Relaxed structures: CdZrP2

In CdZrP2, one Zr atom in 9 was replaced by Ti or Hf. All runs used one cell of 36 atoms, in which the atoms and the lattice relaxed.

CdZrP2 (P3m1), relaxed in PBEsol (VASP):
{"group": "P3m1", "cell": {"a": 4.347, "c": 5.472}, "sites": [["Cd", "1a", 0, 0, 0.6253], ["P", "1a", 0, 0, 0.1005], ["P", "1b", "1/3", "2/3", 0.5204], ["Zr", "1b", "1/3", "2/3", 0.9938]]}

Ti substituting for Zr in CdZrP2 (P3m1), 1 in 9, relaxed in PBEsol (VASP):
{"group": "R3m", "cell": {"a": 12.989, "c": 16.376}, "sites": [["Cd", "9b", 0.1107, 0.5553, 0.4306], ["Cd", "9b", 0.1108, 0.2215, 0.0973], ["Cd", "9b", 0.111, 0.5555, 0.0979], ["P", "3a", 0, 0, 0.058], ["P", "3a", 0, 0, 0.3954], ["P", "3a", 0, 0, 0.7316], ["P", "9b", 0.1052, 0.2104, 0.9216], ["P", "9b", 0.1109, 0.2218, 0.2557], ["P", "9b", 0.1111, 0.2221, 0.5895], ["P", "18c", 0.0003, 0.3335, 0.0628], ["Ti", "3a", 0, 0, 0.8804], ["Zr", "3a", 0, 0, 0.2183], ["Zr", "3a", 0, 0, 0.5534], ["Zr", "18c", 0.001, 0.3314, 0.888]]}

Hf substituting for Zr in CdZrP2 (P3m1), 1 in 9, relaxed in PBEsol (VASP):
{"group": "R3m", "cell": {"a": 13.036, "c": 16.408}, "sites": [["Cd", "9b", 0.1106, 0.5553, 0.4304], ["Cd", "9b", 0.111, 0.5555, 0.7639], ["Cd", "9b", 0.1111, 0.2221, 0.4309], ["Hf", "3a", 0, 0, 0.8867], ["P", "3a", 0, 0, 0.061], ["P", "3a", 0, 0, 0.3957], ["P", "3a", 0, 0, 0.7305], ["P", "9b", 0.1099, 0.2198, 0.9223], ["P", "9b", 0.1108, 0.2217, 0.2556], ["P", "9b", 0.1111, 0.2221, 0.5892], ["P", "18c", 0.0001, 0.3332, 0.3958], ["Zr", "3a", 0, 0, 0.2191], ["Zr", "3a", 0, 0, 0.5536], ["Zr", "18c", 0.0001, 0.3337, 0.5537]]}
